Relaxed structures: In3GaSe2S2

Superlattices of In3GaSe2S2 and In3GaTe2S2 were built with (001) interfaces. Each has n planes of Se and then n of Te, and n was varied. Indices refer to the conventional cell of the ordered crystal (Pm). Each stands free: its atoms and lattice relaxed, so the two kinds of layer share one in-plane lattice. The two pure crystals are given unstrained, in the same structure.

In3GaSe2S2 (Pm), relaxed in PBEsol (VASP):
{"group": "Pm", "cell": {"a": 4.477, "b": 3.962, "c": 10.629, "beta": 90.31}, "sites": [["Ga", "1a", 0.8831, 0, 0.8752], ["In", "1a", 0.1214, 0, 0.1053], ["In", "1b", 0.3713, 0.5, 0.6217], ["In", "1b", 0.5952, 0.5, 0.379], ["S", "1a", 0.0168, 0, 0.6638], ["S", "1b", 0.48, 0.5, 0.1475], ["Se", "1a", 0.9906, 0, 0.3496], ["Se", "1b", 0.5418, 0.5, 0.858]]}

In3GaTeSeS2 (Pm), 2 + 2 superlattice, relaxed in PBEsol (VASP):
{"group": "Pm", "cell": {"a": 4.618, "b": 4.045, "c": 21.508, "beta": 90.34}, "sites": [["Ga", "1a", 0.0759, 0, 0.5652], ["Ga", "1a", 0.1167, 0, 0.0604], ["In", "1a", 0.8572, 0, 0.4496], ["In", "1a", 0.8794, 0, 0.947], ["In", "1b", 0.4039, 0.5, 0.8136], ["In", "1b", 0.4486, 0.5, 0.3077], ["In", "1b", 0.6315, 0.5, 0.1838], ["In", "1b", 0.6424, 0.5, 0.6956], ["S", "1a", 0.9698, 0, 0.1635], ["S", "1a", 0.9734, 0, 0.6718], ["S", "1b", 0.5196, 0.5, 0.4255], ["S", "1b", 0.5435, 0.5, 0.926], ["Se", "1a", 0.0309, 0, 0.8278], ["Se", "1b", 0.4414, 0.5, 0.0689], ["Te", "1a", 0.014, 0, 0.3218], ["Te", "1b", 0.4518, 0.5, 0.5719]]}

In3GaTeSeS2 (Pm), 3 + 3 superlattice, relaxed in PBEsol (VASP):
{"group": "Pm", "cell": {"a": 4.623, "b": 4.055, "c": 32.176, "beta": 90.09}, "sites": [["Ga", "1a", 0.079, 0, 0.7118], ["Ga", "1a", 0.0841, 0, 0.3713], ["Ga", "1a", 0.1158, 0, 0.0421], ["In", "1a", 0.8615, 0, 0.6346], ["In", "1a", 0.87, 0, 0.2934], ["In", "1a", 0.8798, 0, 0.9664], ["In", "1b", 0.3915, 0.5, 0.2038], ["In", "1b", 0.4059, 0.5, 0.8777], ["In", "1b", 0.4526, 0.5, 0.5407], ["In", "1b", 0.6314, 0.5, 0.1246], ["In", "1b", 0.6433, 0.5, 0.4584], ["In", "1b", 0.6437, 0.5, 0.7987], ["S", "1a", 0.9646, 0, 0.1108], ["S", "1a", 0.9742, 0, 0.783], ["S", "1a", 0.9783, 0, 0.4427], ["S", "1b", 0.5245, 0.5, 0.619], ["S", "1b", 0.5309, 0.5, 0.2791], ["S", "1b", 0.5445, 0.5, 0.9528], ["Se", "1a", 0.0192, 0, 0.2134], ["Se", "1a", 0.0331, 0, 0.8868], ["Se", "1b", 0.439, 0.5, 0.048], ["Te", "1a", 0.0203, 0, 0.5489], ["Te", "1b", 0.4539, 0.5, 0.7161], ["Te", "1b", 0.4589, 0.5, 0.3758]]}
